Relaxed structures: PbMgAsO4F

In PbMgAsO4F, a fraction x of the F atoms was replaced by Cl. Every composition used one cell of 16 atoms with 2 of these sites, and the atoms and the lattice relaxed.

Pb2Mg2As2O8ClF (C2), unstable to distortion according to a learned potential, relaxed in PBEsol (GPAW):
{"group": "C2", "cell": {"a": 6.953, "b": 9.445, "c": 7.801, "beta": 115.41}, "sites": [["As", "2a", 0, 0.8021, 0], ["As", "2b", 0, 0.1933, 0.5], ["Cl", "2a", 0, 0.4228, 0], ["F", "2b", 0, 0.5827, 0.5], ["Mg", "4c", 0.0022, 0.5056, 0.7247], ["O", "4c", 0.1044, 0.2977, 0.3796], ["O", "4c", 0.1107, 0.703, 0.8783], ["O", "4c", 0.1756, 0.9149, 0.1718], ["O", "4c", 0.1868, 0.0776, 0.6532], ["Pb", "2a", 0, 0.1391, 0], ["Pb", "2b", 0, 0.8505, 0.5]]}

Pb2Mg2As2O8ClF (C2), unstable to distortion according to a learned potential, relaxed in r2SCAN (VASP):
{"group": "C2", "cell": {"a": 6.957, "b": 9.45, "c": 7.797, "beta": 115.44}, "sites": [["As", "2a", 0, 0.802, 0], ["As", "2b", 0, 0.1936, 0.5], ["Cl", "2a", 0, 0.4245, 0], ["F", "2b", 0, 0.5801, 0.5], ["Mg", "4c", 0.0014, 0.5053, 0.7243], ["O", "4c", 0.1017, 0.2976, 0.3798], ["O", "4c", 0.108, 0.7035, 0.8782], ["O", "4c", 0.176, 0.9135, 0.1694], ["O", "4c", 0.1877, 0.0795, 0.6495], ["Pb", "2a", 0, 0.1401, 0], ["Pb", "2b", 0, 0.8487, 0.5]]}

PbMgAsO4Cl (C2/c), unstable to distortion according to a learned potential, relaxed in PBEsol (GPAW):
{"group": "C2/c", "cell": {"a": 7.051, "b": 9.617, "c": 8.1, "beta": 112.26}, "sites": [["As", "4e", 0, 0.4647, 0.75], ["Cl", "4e", 0, 0.152, 0.25], ["Mg", "4d", 0.25, 0.25, 0.5], ["O", "8f", 0.0204, 0.3485, 0.592], ["O", "8f", 0.2157, 0.4344, 0.3491], ["Pb", "4e", 0, 0.1354, 0.75]]}

PbMgAsO4Cl (C2/c), unstable to distortion according to a learned potential, relaxed in r2SCAN (VASP):
{"group": "C2/c", "cell": {"a": 7.061, "b": 9.628, "c": 8.081, "beta": 112.44}, "sites": [["As", "4e", 0, 0.4648, 0.75], ["Cl", "4e", 0, 0.1534, 0.25], ["Mg", "4d", 0.25, 0.25, 0.5], ["O", "8f", 0.0227, 0.35, 0.5941], ["O", "8f", 0.2132, 0.435, 0.3499], ["Pb", "4e", 0, 0.1344, 0.75]]}
